Pb2Zn3S3Te2 (R3m)

Pb2Zn3S3Te2 was built from Cd2Zn3S3Te2 (R3m; itself made from ZnS by substitution) by replacing Cd by Pb.

Method
r2SCAN: meta-GGA DFT (our DFT code), gave the structure
PBEsol: plane-wave DFT (our DFT code), relaxed for itself
PET-MAD-S 1.6: machine-learned potential, relaxed for itself
SG4: plane-wave DFT (VASP), relaxed for itself

Computing times, on virtual CPUs of a shared AMD EPYC server
Method | k-points | One run
r2SCAN (our DFT code) | 8×8×8 | 4 min on 1 CPU
PBEsol (our DFT code) | 8×8×8 | 2.6 min on 1 CPU
SG4 (VASP) | 8×8×8 | not given
r2SCAN+SOC (our DFT code) | 8×8×8 | 2.4 min on 4 CPUs
HSE06 (our DFT code) | 8×8×8 | 1.7 min on 16 CPUs
PET-MAD-S 1.6 | n/a | under 1 s on 1 CPU
One run is the wall time to compute the 10-atom cell from scratch, at fixed geometry with those k-points, plus any analysis of its bands, orbitals and charges, which differs between methods.

A machine-learned potential finds that this structure, once disturbed, distorts and gains at least 51 meV per atom. The formation energy's elemental references include the S8 molecule. SG4 is a GGA for solids, built on the semiclassical atom's expansion to fourth order. The density of states is a broadened average over interpolated bands, and can be 20% or more from the value at the Fermi level itself.

Structure
The crystal is trigonal (R3m). Its primitive cell in extended XYZ format, in Å:
10
Lattice="-4.0629 0 0 2.0315 -3.5186 0 2.0315 1.1729 19.8298" pbc="T T T"
S 0 -2.346 14.874
S 0 -2.346 6.428
S 0 0 3.449
Zn 0 0 15.387
Zn 0 -2.346 12.474
Zn 0 -2.346 3.979
Pb -2.031 -1.173 7.839
Pb 0 0 0.173
Te 0 0 18.153
Te 2.031 -1.173 11.437

Properties
Property | r2SCAN | PBEsol | PET-MAD-S 1.6 | SG4
Formation energy (eV/atom) | −0.550 | −0.396 | −0.575 | −0.335
Volume per atom (Å³) | 28.35 | 27.44 | 28.36 | 27.35
Density of states at E_F (states/eV per atom) | 0.11 | 0.16 | n/a | 0.16
Highest phonon at Γ (cm⁻¹) | 299 | 298 | 297 | n/a

It has no band gap in r2SCAN, and the states at the Fermi level are mainly Pb p and Te p.

Stability
At 0 K, r2SCAN finds a vibration that is very soft or unstable.